Relaxed structures: Na2FCl

In Na2FCl, every Cl atom was replaced by Br or I. Each began in the structure of Na2FCl, and the atoms and the lattice relaxed within its symmetry.

Na2FCl (R-3m), relaxed in PBEsol:
{"group": "R-3m", "cell": {"a": 3.621, "c": 17.903}, "sites": [["Cl", "3b", 0, 0, 0.5], ["F", "3a", 0, 0, 0], ["Na", "6c", 0, 0, 0.2629]]}

Na2FBr (R-3m), relaxed in PBEsol:
{"group": "R-3m", "cell": {"a": 3.746, "c": 18.569}, "sites": [["Br", "3b", 0, 0, 0.5], ["F", "3a", 0, 0, 0], ["Na", "6c", 0, 0, 0.2668]]}

Na2FI (R-3m), unstable to distortion according to a learned potential, relaxed in PBEsol:
{"group": "R-3m", "cell": {"a": 3.956, "c": 19.484}, "sites": [["F", "3a", 0, 0, 0], ["I", "3b", 0, 0, 0.5], ["Na", "6c", 0, 0, 0.2722]]}

Na2FBr (R-3m), held on the lattice of Na2FCl, relaxed in PBEsol:
{"group": "R-3m", "cell": {"a": 3.621, "c": 17.903}, "sites": [["Br", "3b", 0, 0, 0.5], ["F", "3a", 0, 0, 0], ["Na", "6c", 0, 0, 0.2683]]}
